Crystal record: SnHgS2 (R-3m)

This crystal was modelled from SnGeTe2 (R-3m; itself made from GeTe by substitution) by replacing Te by S, then replacing Ge by Hg.

How was it computed?
We optimised the atoms and lattice with plane-wave PBEsol in VASP, keeping the symmetry. For comparison we relaxed it with the machine-learned potential MACE-MPA-0.

Computing times, on virtual CPUs of a shared server
Method | k-points | One run
PBEsol (VASP) | 11×11×11 | not given
SCAN (GPAW) | 11×11×11 | 8.7 min on 6 CPUs
MACE-MPA-0 | n/a | under 1 s on 1 CPU
One run is the wall time to compute the 4-atom cell from scratch, at fixed geometry with those k-points, plus any analysis of its bands, orbitals and charges, which differs between methods.

A machine-learned potential finds that this structure, once disturbed, distorts and gains at least 67 meV per atom. The density of states is a broadened average over interpolated bands, and can be 20% or more from the value at the Fermi level itself. The formation energy's elemental references include the S8 molecule. The Fermi velocity is from interpolated bands, which at times puts it 10 to 20% too low.

Where are the atoms?
The crystal is trigonal (R-3m). Its primitive cell in extended XYZ format, in Å:
4
Lattice="0 0 -3.985 -3.4511 0 -1.9925 1.1504 6.334 1.9925" pbc="T T T"
Hg 0 0 0
Sn -1.15 3.167 -1.992
S 0 4.757 0
S -2.301 1.578 -3.985

What does the calculation predict?
Property | PBEsol | MACE-MPA-0
Formation energy (eV/atom) | −0.264 | −0.203
Volume per atom (Å³) | 21.78 | 22.99
Density of states at E_F (states/eV per atom) | 0.36 | n/a
Highest phonon at Γ (cm⁻¹) | n/a | 166
Mean Fermi velocity (10⁵ m/s) | 6.0 | n/a

It has no band gap in PBEsol. Local-orbital LDA in the program SIESTA disagrees on the formation energy, giving −0.424 eV/atom.

What is known of its stability?
At 0 K, local-orbital LDA in the program SIESTA finds no imaginary vibration at the zone centre, though MACE-MPA-0 finds it unstable against strain.